Relaxed structures: FeNi6

The amount of Li in FeNi6 was varied, by putting it in place of one Ni atom (site 3 of 3) in cells of 35, 14 and 7 atoms. In each cell the atoms and the lattice relaxed.

FeNi6 (I4/mmm), spin-polarized, relaxed in PBEsol:
{"group": "I4/mmm", "cell": {"a": 2.453, "c": 24.396}, "sites": [["Fe", "2a", 0, 0, 0], ["Ni", "4e", 0, 0, 0.1441], ["Ni", "4e", 0, 0, 0.2854], ["Ni", "4e", 0, 0, 0.4279]]}

Li substituting for Ni (site 3 of 3) in FeNi6 (I4/mmm), 3.33% Li, spin-polarized, relaxed in PBEsol:
{"group": "I4", "cell": {"a": 5.487, "c": 24.386}, "sites": [["Fe", "2a", 0, 0, 0.8002], ["Fe", "8c", 0.0999, 0.2998, 0.2999], ["Li", "2a", 0, 0, 0.0856], ["Ni", "2a", 0, 0, 0.227], ["Ni", "2a", 0, 0, 0.372], ["Ni", "2a", 0, 0, 0.5147], ["Ni", "2a", 0, 0, 0.6559], ["Ni", "2a", 0, 0, 0.9446], ["Ni", "8c", 0.0952, 0.3014, 0.5854], ["Ni", "8c", 0.1005, 0.2998, 0.8722], ["Ni", "8c", 0.1009, 0.3006, 0.0144], ["Ni", "8c", 0.1009, 0.301, 0.1562], ["Ni", "8c", 0.101, 0.2997, 0.7279], ["Ni", "8c", 0.1014, 0.2997, 0.444]]}

Li substituting for Ni (site 3 of 3) in FeNi6 (I4/mmm), 8.33% Li, spin-polarized, relaxed in PBEsol:
14
Lattice="-2.4563 2.4563 0 -2.4576 -2.4576 0 1.2288 1.2288 12.1762" pbc="T T T"
Fe -2.457 -0.001 0.003
Ni -1.229 -1.229 1.757
Ni -1.228 1.228 1.757
Ni -2.457 -0.001 3.508
Ni 0 0 3.513
Ni -1.229 -1.229 5.214
Ni -1.228 1.228 5.213
Ni -2.457 -0.001 6.955
Li 0 0 6.952
Ni -1.229 -1.229 8.68
Ni -1.228 1.228 8.682
Ni -2.457 -0.001 10.416
Ni 0 0 10.412
Fe -1.229 -1.229 12.173

Li substituting for Ni (site 3 of 3) in FeNi6 (I4/mmm), 16.7% Li, spin-polarized, relaxed in PBEsol:
7
Lattice="0 -2.4485 0 -2.4485 0 0 1.2242 -1.2242 -12.6105" pbc="T T T"
Fe -1.224 -1.224 -12.578
Ni 0 -2.448 -10.822
Ni -1.224 -1.224 -9.053
Ni 0 -2.448 -7.372
Li -1.224 -1.224 -5.407
Ni 0 -2.448 -3.464
Ni -1.224 -1.224 -1.746
